Monoclinic Sr2PdPtH8 from first principles

Sr2PdPtH8 was built from CaPtH4 (Immm) by replacing 50% of the Pt by Pd in an ordered pattern, then replacing Ca by Sr.

Structure relaxed by r2SCAN in our DFT code. Relaxed separately: the hybrid HSE06 (our DFT code), PBEsol (our DFT code) and the hybrid HSE12+SOC (our DFT code).

Computing times, on virtual CPUs of a shared AMD EPYC server
Method | k-points | One run
r2SCAN (our DFT code) | 7×7×7 | 2.1 min on 1 CPU
r2SCAN (VASP) | 7×7×7 | not given
PBEsol (our DFT code) | 7×7×7 | 56 s on 1 CPU
r2SCAN+SOC (our DFT code) | 7×7×7 | 93 s on 2 CPUs
HSE06 (our DFT code) | 7×7×7 | 59 s on 6 CPUs
HSE12+SOC (our DFT code) | 7×7×7 | 3.9 min on 16 CPUs
RPA@r2SCAN (VASP) | n/a | not given
One run is the wall time to compute the 12-atom cell from scratch, at fixed geometry with those k-points, plus any analysis of its bands, orbitals and charges, which differs between methods. The RPA's time for a cell covers about twenty starts of its program, on the primitive cell and several k-meshes, which count as one run.

HSE12 is a refit of the screened hybrid HSE06, with more exact exchange.

data_Sr2PdPtH8
_symmetry_space_group_name_H-M 'C2/m'
_symmetry_Int_Tables_number 12
_cell_length_a 8.222
_cell_length_b 4.982
_cell_length_c 8.226
_cell_angle_alpha 90
_cell_angle_beta 118.53
_cell_angle_gamma 90
loop_
_atom_site_label
_atom_site_fract_x
_atom_site_fract_y
_atom_site_fract_z
H1 0.0788 0.2371 0.4196
H2 0.4188 0.2368 0.0794
Sr1 0.25 0 0.2511
Pd1 0 0 0.5
Pt1 0 0.5 0

Band gap (eV): r2SCAN gives 2.01, HSE06 gives 2.41, PBEsol gives 1.31, HSE12+SOC gives 2.56
Formation energy (eV/atom): r2SCAN gives −0.538, HSE06 gives −0.543, PBEsol gives −0.498
Volume per atom (Å³): r2SCAN gives 12.34, HSE06 gives 12.44, PBEsol gives 11.83, HSE12+SOC gives 12.40
Bulk modulus (GPa): PBEsol gives 42
Harmonic-mean electron mass (m_e): r2SCAN gives 0.325, HSE06 gives 0.323, PBEsol gives 0.288, HSE12+SOC gives 0.322
Harmonic-mean hole mass (m_e): r2SCAN gives 0.86, HSE06 gives 0.69, PBEsol gives 0.54, HSE12+SOC gives 0.57
Shear modulus (GPa): PBEsol gives 19
Debye temperature from elasticity (K): PBEsol gives 268

In r2SCAN the gap is indirect; the valence edge is mainly H s.

At 0 K, PBEsol finds no imaginary vibration at the zone centre. The RPA's numerical error is about 5 meV per atom in a crystal with a clear gap and 15 in one without, or at times three times that, so it doesn't resolve smaller differences. In RPA@r2SCAN (VASP), at the r2SCAN geometry, this crystal's formation energy from the elements is −0.458 eV/atom.